Computed properties of CsSrI3 (Pm-3m)

This crystal was modelled from CsPbI3 (Pm-3m) by replacing Pb by Sr.

We optimised the atoms and lattice with plane-wave PBE in VASP, keeping the symmetry. We then ran the hybrid HSE06@PBE (GPAW) on the result. For comparison we relaxed it with the machine-learned potential PET-OMat-S and TPSS (VASP).

Computing times, on virtual CPUs of a shared server
Method | k-points | One run
PBE (VASP) | 4×4×4 | not given
TPSS (VASP) | 4×4×4 | not given
HSE06@PBE (GPAW) | 2×2×2 | 22 s on 2 CPUs
PET-OMat-S | n/a | under 1 s on 1 CPU
One run is the wall time to compute the 5-atom cell from scratch, at fixed geometry with those k-points, plus any analysis of its bands, orbitals and charges, which differs between methods.

A machine-learned potential finds that this structure, once disturbed, distorts and gains at least 27 meV per atom. Spin-orbit coupling is left out of the properties listed below, though the crystal holds I. The formation energy's elemental references include the I2 molecule.

The crystal is cubic (Pm-3m). Its primitive cell in POSCAR format:
CsSrI3
1.0
6.4776 0 0
0 6.4776 0
0 0 6.4776
I Cs Sr
3 1 1
Direct
0 0 0.5
0 0.5 0
0.5 0 0
0.5 0.5 0.5
0 0 0

Sr has 6 I at 3.24 Å.

Band gap (eV): PBE gives 3.61, HSE06@PBE gives 4.49, TPSS gives 4.03
Formation energy (eV/atom): PBE gives −1.761, PET-OMat-S gives −1.765, TPSS gives −1.795
Volume per atom (Å³): PBE gives 54.36, PET-OMat-S gives 54.37, TPSS gives 54.80
Bulk modulus (GPa): PBE gives 13, PET-OMat-S gives 13
Harmonic-mean electron mass (m_e): PBE gives 0.337, TPSS gives 0.343
Long-wavelength refractive index: PBE gives 1.76
Shear modulus (GPa): PBE gives 6, PET-OMat-S gives 5
Debye temperature from elasticity (K): PBE gives 112, PET-OMat-S gives 105
Highest TO phonon at Γ (cm⁻¹): PBE gives 130, PET-OMat-S gives 129

In PBE the gap is indirect; the valence edge is mainly I p; the conduction edge is mainly I s and Cs s.

At 0 K, PBE finds a vibration that is very soft or unstable.